Relaxed structures: YNiAl

One point defect at a time was put into YNiAl: Ni-on-Al antisite; Al-on-Ni antisite (9-fold site). The perfect cell has 27 atoms. Its lattice was held, and the atoms relaxed.

YNiAl (P-62m), relaxed in PBEsol (VASP):
{"group": "P-62m", "cell": {"a": 6.875, "c": 3.868}, "sites": [["Al", "3g", 0, 0.236, 0.5], ["Ni", "1a", 0, 0, 0], ["Ni", "2d", "1/3", "2/3", 0.5], ["Y", "3f", 0, 0.5833, 0]]}

A neutral Ni-on-Al antisite in YNiAl (P-62m), 27-atom cell, relaxed in PBEsol (VASP):
27
Lattice="6.8745 0 3.868 -3.4373 5.9535 3.868 -3.4373 -5.9535 3.868" pbc="T T T"
Al -0.796 -1.39 1.942
Ni 1.526 0 1.924
Al -0.796 1.39 1.942
Y 1.435 -2.418 3.816
Y 3.97 0 3.803
Y 1.435 2.418 3.816
Y -1.999 -3.536 3.924
Y -2.857 0 3.873
Ni -0.036 0 3.883
Ni 6.811 0 3.851
Y -1.999 3.536 3.924
Ni 0.071 -3.918 5.786
Ni -3.446 -1.981 5.818
Ni 3.45 -1.981 5.805
Al -0.815 -1.401 5.815
Al 1.632 0 5.809
Al -0.815 1.401 5.815
Ni -3.446 1.981 5.818
Ni 3.45 1.981 5.805
Ni 0.071 3.918 5.786
Y 1.448 -2.487 7.736
Ni 0.006 0 7.735
Y 1.448 2.487 7.736
Y -2.899 0 7.79
Al -0.8 -1.425 9.649
Al -0.8 1.425 9.649
Al 1.623 0 9.67

A neutral Al-on-Ni antisite (9-fold site) in YNiAl (P-62m), 27-atom cell, relaxed in PBEsol (VASP):
{"group": "R3", "cell": {"a": 11.907, "c": 11.604}, "sites": [["Al", "3a", 0, 0, 0.4997], ["Al", "9b", 0.1553, 0.4068, 0.5025], ["Al", "9b", 0.1562, 0.4122, 0.8323], ["Al", "9b", 0.1577, 0.4122, 0.1651], ["Ni", "3a", 0, 0, 0.1638], ["Ni", "3a", 0, 0, 0.8367], ["Ni", "9b", 0.0002, 0.3352, 0.0001], ["Ni", "9b", 0.0009, 0.6715, 0.5], ["Y", "9b", 0.0556, 0.8567, 0.3237], ["Y", "9b", 0.0565, 0.8619, 0.9995], ["Y", "9b", 0.0568, 0.8584, 0.6768]]}
